Relaxed structures: Ga7AlTe3Se5

The amount of Cl in Ga7AlTe3Se5 was varied, by putting it in place of one Se atom (site 4 of 5) in cells of 48 and 16 atoms. In each cell the atoms and the lattice relaxed.

Ga7AlTe3Se5 (P3m1), relaxed in BEEF-vdW (VASP):
{"group": "P3m1", "cell": {"a": 3.968, "c": 34.84}, "sites": [["Al", "1a", 0, 0, 0.0365], ["Ga", "1a", 0, 0, 0.4584], ["Ga", "1a", 0, 0, 0.5298], ["Ga", "1a", 0, 0, 0.964], ["Ga", "1b", "1/3", "2/3", 0.2181], ["Ga", "1b", "1/3", "2/3", 0.2894], ["Ga", "1c", "2/3", "1/3", 0.7113], ["Ga", "1c", "2/3", "1/3", 0.7827], ["Se", "1a", 0, 0, 0.3216], ["Se", "1a", 0, 0, 0.679], ["Se", "1b", "1/3", "2/3", 0.0672], ["Se", "1b", "1/3", "2/3", 0.9315], ["Se", "1c", "2/3", "1/3", 0.4261], ["Te", "1a", 0, 0, 0.1789], ["Te", "1a", 0, 0, 0.8217], ["Te", "1c", "2/3", "1/3", 0.5688]]}

Ga7AlTe3Se5 (P3m1), relaxed in r2SCAN+D3(BJ)-ATM (our DFT code):
{"group": "P3m1", "cell": {"a": 3.883, "c": 33.043}, "sites": [["Al", "1a", 0, 0, 0.038], ["Ga", "1a", 0, 0, 0.4569], ["Ga", "1a", 0, 0, 0.5304], ["Ga", "1a", 0, 0, 0.9628], ["Ga", "1b", "1/3", "2/3", 0.2176], ["Ga", "1b", "1/3", "2/3", 0.291], ["Ga", "1c", "2/3", "1/3", 0.7099], ["Ga", "1c", "2/3", "1/3", 0.7833], ["Se", "1a", 0, 0, 0.3241], ["Se", "1a", 0, 0, 0.6765], ["Se", "1b", "1/3", "2/3", 0.0701], ["Se", "1b", "1/3", "2/3", 0.9291], ["Se", "1c", "2/3", "1/3", 0.4236], ["Te", "1a", 0, 0, 0.1769], ["Te", "1a", 0, 0, 0.8238], ["Te", "1c", "2/3", "1/3", 0.5708]]}

Cl substituting for Se (site 4 of 5) in Ga7AlTe3Se5 (P3m1), 6.67% Cl, spin-polarized, relaxed in r2SCAN+D3(BJ) (our DFT code):
{"group": "P31m", "cell": {"a": 6.733, "c": 32.739}, "sites": [["Al", "1a", 0, 0, 0.0379], ["Al", "2b", "1/3", "2/3", 0.0378], ["Cl", "1a", 0, 0, 0.6827], ["Ga", "1a", 0, 0, 0.4567], ["Ga", "1a", 0, 0, 0.5307], ["Ga", "1a", 0, 0, 0.9621], ["Ga", "2b", "1/3", "2/3", 0.4571], ["Ga", "2b", "1/3", "2/3", 0.5313], ["Ga", "2b", "1/3", "2/3", 0.962], ["Ga", "3c", 0, 0.3333, 0.2171], ["Ga", "3c", 0, 0.3333, 0.2912], ["Ga", "3c", 0, 0.6379, 0.7098], ["Ga", "3c", 0, 0.6584, 0.784], ["Se", "1a", 0, 0, 0.3246], ["Se", "2b", "1/3", "2/3", 0.3245], ["Se", "2b", "1/3", "2/3", 0.6726], ["Se", "3c", 0, 0.3331, 0.928], ["Se", "3c", 0, 0.3334, 0.0701], ["Se", "3c", 0, 0.6661, 0.4235], ["Te", "1a", 0, 0, 0.1762], ["Te", "1a", 0, 0, 0.8215], ["Te", "2b", "1/3", "2/3", 0.1762], ["Te", "2b", "1/3", "2/3", 0.8261], ["Te", "3c", 0, 0.6679, 0.572]]}

Cl substituting for Se (site 4 of 5) in Ga7AlTe3Se5 (P3m1), 6.67% Cl, spin-polarized, relaxed in rVV10 (our DFT code):
{"group": "P31m", "cell": {"a": 6.892, "c": 32.61}, "sites": [["Al", "1a", 0, 0, 0.0386], ["Al", "2b", "1/3", "2/3", 0.0386], ["Cl", "1a", 0, 0, 0.6813], ["Ga", "1a", 0, 0, 0.4553], ["Ga", "1a", 0, 0, 0.5312], ["Ga", "1a", 0, 0, 0.9614], ["Ga", "2b", "1/3", "2/3", 0.4559], ["Ga", "2b", "1/3", "2/3", 0.532], ["Ga", "2b", "1/3", "2/3", 0.9614], ["Ga", "3c", 0, 0.3333, 0.2164], ["Ga", "3c", 0, 0.3333, 0.2923], ["Ga", "3c", 0, 0.6385, 0.7089], ["Ga", "3c", 0, 0.6594, 0.7855], ["Se", "1a", 0, 0, 0.3265], ["Se", "2b", "1/3", "2/3", 0.3265], ["Se", "2b", "1/3", "2/3", 0.6701], ["Se", "3c", 0, 0.3332, 0.9265], ["Se", "3c", 0, 0.3335, 0.0713], ["Se", "3c", 0, 0.6658, 0.4213], ["Te", "1a", 0, 0, 0.1746], ["Te", "1a", 0, 0, 0.824], ["Te", "2b", "1/3", "2/3", 0.1746], ["Te", "2b", "1/3", "2/3", 0.8284], ["Te", "3c", 0, 0.6683, 0.5735]]}

Cl substituting for Se (site 4 of 5) in Ga7AlTe3Se5 (P3m1), 6.67% Cl, spin-polarized, relaxed in BEEF-vdW (VASP):
{"group": "P31m", "cell": {"a": 6.895, "c": 34.764}, "sites": [["Al", "1a", 0, 0, 0.0365], ["Al", "2b", "1/3", "2/3", 0.0365], ["Cl", "1a", 0, 0, 0.6858], ["Ga", "1a", 0, 0, 0.4586], ["Ga", "1a", 0, 0, 0.5302], ["Ga", "1a", 0, 0, 0.9638], ["Ga", "2b", "1/3", "2/3", 0.4589], ["Ga", "2b", "1/3", "2/3", 0.5305], ["Ga", "2b", "1/3", "2/3", 0.9638], ["Ga", "3c", 0, 0.3333, 0.2169], ["Ga", "3c", 0, 0.3333, 0.2884], ["Ga", "3c", 0, 0.6362, 0.7117], ["Ga", "3c", 0, 0.6576, 0.7841], ["Se", "1a", 0, 0, 0.3205], ["Se", "2b", "1/3", "2/3", 0.3204], ["Se", "2b", "1/3", "2/3", 0.6753], ["Se", "3c", 0, 0.3332, 0.9313], ["Se", "3c", 0, 0.3333, 0.0669], ["Se", "3c", 0, 0.6663, 0.4267], ["Te", "1a", 0, 0, 0.1778], ["Te", "1a", 0, 0, 0.8196], ["Te", "2b", "1/3", "2/3", 0.1778], ["Te", "2b", "1/3", "2/3", 0.8247], ["Te", "3c", 0, 0.6675, 0.5695]]}

Cl substituting for Se (site 4 of 5) in Ga7AlTe3Se5 (P3m1), 6.67% Cl, spin-polarized, relaxed in r2SCAN+D3(BJ)-ATM (our DFT code):
{"group": "P31m", "cell": {"a": 6.74, "c": 32.909}, "sites": [["Al", "1a", 0, 0, 0.0376], ["Al", "2b", "1/3", "2/3", 0.0376], ["Cl", "1a", 0, 0, 0.6831], ["Ga", "1a", 0, 0, 0.457], ["Ga", "1a", 0, 0, 0.5307], ["Ga", "1a", 0, 0, 0.9621], ["Ga", "2b", "1/3", "2/3", 0.4574], ["Ga", "2b", "1/3", "2/3", 0.5313], ["Ga", "2b", "1/3", "2/3", 0.9621], ["Ga", "3c", 0, 0.3333, 0.2173], ["Ga", "3c", 0, 0.3333, 0.291], ["Ga", "3c", 0, 0.6376, 0.7099], ["Ga", "3c", 0, 0.6581, 0.7838], ["Se", "1a", 0, 0, 0.3242], ["Se", "2b", "1/3", "2/3", 0.3242], ["Se", "2b", "1/3", "2/3", 0.6728], ["Se", "3c", 0, 0.3331, 0.9283], ["Se", "3c", 0, 0.3334, 0.0697], ["Se", "3c", 0, 0.6661, 0.424], ["Te", "1a", 0, 0, 0.1766], ["Te", "1a", 0, 0, 0.8209], ["Te", "2b", "1/3", "2/3", 0.1766], ["Te", "2b", "1/3", "2/3", 0.8258], ["Te", "3c", 0, 0.6679, 0.5717]]}

Cl substituting for Se (site 4 of 5) in Ga7AlTe3Se5 (P3m1), 20% Cl, relaxed in r2SCAN+D3(BJ) (our DFT code) (doubtful):
16
Lattice="3.8899 0.0272 -0.0074 -1.9686 -3.3552 0.0074 0.0585 0.0338 -32.5921" pbc="T T T"
Ga 1.786 -2.98 -31.275
Se -0.156 -1.883 -30.158
Te 1.834 -2.952 -26.754
Ga 1.906 -0.692 -25.317
Ga -0.777 -2.241 -23.503
Cl 1.619 -3.077 -21.969
Te 1.725 -0.797 -18.704
Ga 1.693 -3.034 -17.354
Ga 1.71 -3.024 -14.93
Se 1.735 -0.791 -13.828
Se 1.708 -3.025 -10.583
Ga -0.234 -1.927 -9.485
Ga -0.234 -1.928 -7.06
Te 1.717 -3.02 -5.718
Se -0.227 -1.924 -2.228
Al 1.72 -3.018 -1.166

Cl substituting for Se (site 4 of 5) in Ga7AlTe3Se5 (P3m1), 20% Cl, relaxed in rVV10 (our DFT code):
16
Lattice="3.9857 0.0248 -0.0139 -2.0144 -3.4393 0.0139 0.1149 0.0663 -32.3113" pbc="T T T"
Ga 1.892 -3.023 -30.973
Se -0.096 -1.895 -29.829
Te 1.922 -3.006 -26.585
Ga 1.967 -0.704 -25.149
Ga -0.661 -2.221 -23.21
Cl 1.665 -3.154 -21.702
Te 1.775 -0.814 -18.615
Ga 1.75 -3.105 -17.252
Ga 1.772 -3.092 -14.778
Se 1.796 -0.802 -13.65
Se 1.767 -3.095 -10.573
Ga -0.221 -1.967 -9.452
Ga -0.219 -1.966 -6.977
Te 1.782 -3.087 -5.617
Se -0.231 -1.972 -2.246
Al 1.765 -3.096 -1.177

Cl substituting for Se (site 4 of 5) in Ga7AlTe3Se5 (P3m1), 20% Cl, relaxed in BEEF-vdW (VASP):
16
Lattice="3.9848 0.0254 -0.0088 -2.0144 -3.4383 0.0088 0.0682 0.0394 -34.515" pbc="T T T"
Ga 1.852 -3.044 -33.19
Se -0.137 -1.917 -32.053
Te 1.912 -3.01 -28.25
Ga 1.967 -0.702 -26.809
Ga -0.768 -2.282 -24.864
Cl 1.671 -3.149 -23.303
Te 1.768 -0.818 -19.724
Ga 1.736 -3.111 -18.351
Ga 1.749 -3.104 -15.865
Se 1.771 -0.816 -14.743
Se 1.734 -3.112 -11.114
Ga -0.253 -1.985 -9.995
Ga -0.254 -1.985 -7.507
Te 1.744 -3.106 -6.146
Se -0.221 -1.966 -2.262
Al 1.773 -3.09 -1.198

Cl substituting for Se (site 4 of 5) in Ga7AlTe3Se5 (P3m1), 20% Cl, relaxed in r2SCAN+D3(BJ)-ATM (our DFT code):
16
Lattice="3.8947 0.0274 -0.0071 -1.971 -3.3592 0.0071 0.056 0.0323 -32.7721" pbc="T T T"
Ga 1.781 -2.988 -31.455
Se -0.164 -1.889 -30.338
Te 1.834 -2.957 -26.892
Ga 1.907 -0.693 -25.456
Ga -0.785 -2.248 -23.641
Cl 1.62 -3.081 -22.103
Te 1.733 -0.794 -18.793
Ga 1.701 -3.034 -17.445
Ga 1.718 -3.024 -15.019
Se 1.742 -0.789 -13.917
Se 1.709 -3.029 -10.626
Ga -0.235 -1.93 -9.528
Ga -0.237 -1.931 -7.101
Te 1.717 -3.025 -5.76
Se -0.233 -1.929 -2.229
Al 1.717 -3.024 -1.167
